Crystal record: Au2AgGa (P4/mmm)

Au2AgGa was modelled from Pd2AgGa (P4/mmm) by replacing Pd by Au.

r2SCAN: meta-GGA DFT (our DFT code), gave the structure
PBEsol: plane-wave DFT (our DFT code), relaxed for itself

Computing times, on virtual CPUs of a shared AMD EPYC server
Method | k-points | One run
r2SCAN (our DFT code) | 12×12×5 | 38 s on 1 CPU
PBEsol (our DFT code) | 12×12×5 | 28 s on 1 CPU
SCAN+rVV10 (VASP) | 12×12×5 | not given
r2SCAN+rVV10 (our DFT code) | 12×12×5 | 20 s on 1 CPU
HSE06 (our DFT code) | 10×10×4 | 32 s on 4 CPUs
One run is the wall time to compute the 4-atom cell from scratch, at fixed geometry with those k-points, plus any analysis of its bands, orbitals and charges, which differs between methods.

The cell's proportions changed by 49% as it relaxed. A machine-learned potential finds that this structure, once disturbed, distorts and gains at least 30 meV per atom. The plasma energy is the unscreened one, from the bands' slopes on the Fermi surface, which was sampled on a fine grid of its own, and not on the k-mesh. It is not the plasmon's energy, which is shifted by transitions between bands. Among metals that have been measured, Drude fits to optical data mostly come within 10% of such values for simple and noble metals. They are up to about 40% lower for transition metals and their compounds, and lower still for strongly correlated ones. The mean over directions is a root mean square. Spin-orbit coupling can matter with Au: in tests on metals with 5d elements, it lowered the plasma energy by 5% typically and 17% at most. The product ρλ of resistivity and mean free path follows from the Fermi surface alone, which was sampled on a fine grid of its own, and not on the k-mesh. It assumes one mean free path λ for all electrons, and gives neither ρ nor λ by itself. The smaller it is, the less resistivity a thin film's or wire's surfaces add. As a guide to real films it is rough: among metals that have been measured, fits to resistivity against thickness match it for some, and are larger for most, at times tenfold. The mean over directions is a harmonic one. Spin-orbit coupling can matter with Au: in tests on W and Pt, it raised ρλ by 10 to 25%.

The crystal is tetragonal (P4/mmm). Its primitive cell in extended XYZ format, in Å:
4
Lattice="3.5005 0 0 0 3.5005 0 0 0 5.6715" pbc="T T T"
Ga 1.75 1.75 2.836
Au 0 0 1.444
Au 0 0 4.228
Ag 1.75 1.75 0

At 0 K, PBEsol in the program Quantum ESPRESSO finds no imaginary vibration at the zone centre, though the machine-learned potential PET-OMat-S finds almost no stiffness against one strain.

Method | Formation energy (eV/atom) | Volume per atom (Å³) | Drude plasma energy (mean over directions), in eV | Resistivity times mean free path, ρλ (mean over directions), in 10⁻¹⁶ Ω m²
r2SCAN | −0.069 | 17.37 | 8.32 | 8.60
PBEsol | −0.100 | 16.86 | 8.28 | 8.30

It has no band gap in r2SCAN. It has none in HSE06 either.